Relaxed structures: Rb2Cs2PCl

In Rb2Cs2PCl, every Cl atom was replaced by Br or I. Each began in the structure of Rb2Cs2PCl, and the atoms and the lattice relaxed within its symmetry.

Rb2Cs2PBr (R-3m), held on the lattice of Rb2Cs2PCl, relaxed in PBE (Quantum ESPRESSO):
{"group": "R-3m", "cell": {"a": 5.97, "c": 28.199}, "sites": [["Br", "3b", 0, 0, 0.5], ["Cs", "6c", 0, 0, 0.1174], ["P", "3a", 0, 0, 0], ["Rb", "6c", 0, 0, 0.3604]]}
